Relaxed structures: YAgO2

Hydrostatic pressure was applied to YAgO2. The atoms and the lattice relaxed at each pressure.

YAgO2 (P63/mmc), relaxed in LDA (GPAW):
{"group": "P6_3/mmc", "cell": {"a": 3.449, "c": 12.074}, "sites": [["Ag", "2c", "1/3", "2/3", 0.25], ["O", "4f", "1/3", "2/3", 0.0843], ["Y", "2a", 0, 0, 0]]}

YAgO2 (P63/mmc), at 4 GPa, relaxed in r2SCAN (our DFT code):
{"group": "P6_3/mmc", "cell": {"a": 3.456, "c": 12.336}, "sites": [["Ag", "2c", "1/3", "2/3", 0.25], ["O", "4f", "1/3", "2/3", 0.0847], ["Y", "2a", 0, 0, 0]]}

YAgO2 (P63/mmc), at 4 GPa, relaxed in PBEsol (our DFT code):
{"group": "P6_3/mmc", "cell": {"a": 3.442, "c": 12.184}, "sites": [["Ag", "2c", "1/3", "2/3", 0.25], ["O", "4f", "1/3", "2/3", 0.0846], ["Y", "2a", 0, 0, 0]]}

YAgO2 (P63/mmc), at 4 GPa, relaxed in LDA (GPAW):
{"group": "P6_3/mmc", "cell": {"a": 3.405, "c": 12.021}, "sites": [["Ag", "2c", "1/3", "2/3", 0.25], ["O", "4f", "1/3", "2/3", 0.0848], ["Y", "2a", 0, 0, 0]]}

YAgO2 (P63/mmc), at 8 GPa, relaxed in r2SCAN (our DFT code):
{"group": "P6_3/mmc", "cell": {"a": 3.414, "c": 12.278}, "sites": [["Ag", "2c", "1/3", "2/3", 0.25], ["O", "4f", "1/3", "2/3", 0.0853], ["Y", "2a", 0, 0, 0]]}

YAgO2 (P63/mmc), at 8 GPa, relaxed in PBEsol (our DFT code):
{"group": "P6_3/mmc", "cell": {"a": 3.4, "c": 12.133}, "sites": [["Ag", "2c", "1/3", "2/3", 0.25], ["O", "4f", "1/3", "2/3", 0.0852], ["Y", "2a", 0, 0, 0]]}

YAgO2 (P63/mmc), at 8 GPa, relaxed in LDA (GPAW):
{"group": "P6_3/mmc", "cell": {"a": 3.366, "c": 11.976}, "sites": [["Ag", "2c", "1/3", "2/3", 0.25], ["O", "4f", "1/3", "2/3", 0.0854], ["Y", "2a", 0, 0, 0]]}

YAgO2 (P63/mmc), at 12 GPa, relaxed in r2SCAN (our DFT code):
{"group": "P6_3/mmc", "cell": {"a": 3.376, "c": 12.231}, "sites": [["Ag", "2c", "1/3", "2/3", 0.25], ["O", "4f", "1/3", "2/3", 0.0859], ["Y", "2a", 0, 0, 0]]}

YAgO2 (P63/mmc), at 12 GPa, relaxed in PBEsol (our DFT code):
{"group": "P6_3/mmc", "cell": {"a": 3.362, "c": 12.092}, "sites": [["Ag", "2c", "1/3", "2/3", 0.25], ["O", "4f", "1/3", "2/3", 0.0858], ["Y", "2a", 0, 0, 0]]}

YAgO2 (P63/mmc), at 12 GPa, relaxed in LDA (GPAW):
{"group": "P6_3/mmc", "cell": {"a": 3.33, "c": 11.94}, "sites": [["Ag", "2c", "1/3", "2/3", 0.25], ["O", "4f", "1/3", "2/3", 0.0859], ["Y", "2a", 0, 0, 0]]}

YAgO2 (P63/mmc), at 16 GPa, relaxed in r2SCAN (our DFT code):
{"group": "P6_3/mmc", "cell": {"a": 3.341, "c": 12.192}, "sites": [["Ag", "2c", "1/3", "2/3", 0.25], ["O", "4f", "1/3", "2/3", 0.0864], ["Y", "2a", 0, 0, 0]]}

YAgO2 (P63/mmc), at 16 GPa, relaxed in PBEsol (our DFT code):
{"group": "P6_3/mmc", "cell": {"a": 3.326, "c": 12.058}, "sites": [["Ag", "2c", "1/3", "2/3", 0.25], ["O", "4f", "1/3", "2/3", 0.0863], ["Y", "2a", 0, 0, 0]]}

YAgO2 (P63/mmc), at 16 GPa, relaxed in LDA (GPAW):
{"group": "P6_3/mmc", "cell": {"a": 3.297, "c": 11.91}, "sites": [["Ag", "2c", "1/3", "2/3", 0.25], ["O", "4f", "1/3", "2/3", 0.0865], ["Y", "2a", 0, 0, 0]]}
